Relaxed structures: Au5InSn6

In Au5InSn6, one Sn atom in 18 (site 3 of 3) was replaced by Zn or Sb. All runs used one cell of 36 atoms, in which the atoms and the lattice relaxed.

Au5InSn6 (P-3m1), relaxed in PBEsol (VASP):
{"group": "P-3m1", "cell": {"a": 4.273, "c": 18.107}, "sites": [["Au", "1b", 0, 0, 0.5], ["Au", "2c", 0, 0, 0.186], ["Au", "2c", 0, 0, 0.3442], ["In", "1a", 0, 0, 0], ["Sn", "2d", "1/3", "2/3", 0.115], ["Sn", "2d", "1/3", "2/3", 0.4215], ["Sn", "2d", "1/3", "2/3", 0.7362]]}

Zn substituting for Sn (site 3 of 3) in Au5InSn6 (P-3m1), 1 in 18, relaxed in PBEsol (VASP):
{"group": "P31m", "cell": {"a": 7.332, "c": 18.206}, "sites": [["Au", "3c", 0, 0.3193, 0.8113], ["Au", "3c", 0, 0.3203, 0.6577], ["Au", "3c", 0, 0.3317, 0.1864], ["Au", "3c", 0, 0.3325, 0.345], ["Au", "3c", 0, 0.3343, 0.5015], ["In", "3c", 0, 0.3395, 0.9978], ["Sn", "1a", 0, 0, 0.112], ["Sn", "1a", 0, 0, 0.4243], ["Sn", "2b", "1/3", "2/3", 0.1143], ["Sn", "2b", "1/3", "2/3", 0.4226], ["Sn", "2b", "1/3", "2/3", 0.7357], ["Sn", "3c", 0, 0.6617, 0.8831], ["Sn", "3c", 0, 0.6641, 0.5806], ["Sn", "3c", 0, 0.6664, 0.2645], ["Zn", "1a", 0, 0, 0.7349]]}

Sb substituting for Sn (site 3 of 3) in Au5InSn6 (P-3m1), 1 in 18, relaxed in PBEsol (VASP):
{"group": "P31m", "cell": {"a": 7.421, "c": 18.061}, "sites": [["Au", "3c", 0, 0.3331, 0.3442], ["Au", "3c", 0, 0.3336, 0.4998], ["Au", "3c", 0, 0.3337, 0.1859], ["Au", "3c", 0, 0.3344, 0.8141], ["Au", "3c", 0, 0.3351, 0.6554], ["In", "3c", 0, 0.3315, 0.0007], ["Sb", "1a", 0, 0, 0.7365], ["Sn", "1a", 0, 0, 0.1161], ["Sn", "1a", 0, 0, 0.4215], ["Sn", "2b", "1/3", "2/3", 0.1155], ["Sn", "2b", "1/3", "2/3", 0.4213], ["Sn", "2b", "1/3", "2/3", 0.7357], ["Sn", "3c", 0, 0.6653, 0.8846], ["Sn", "3c", 0, 0.6668, 0.2641], ["Sn", "3c", 0, 0.6668, 0.5782]]}
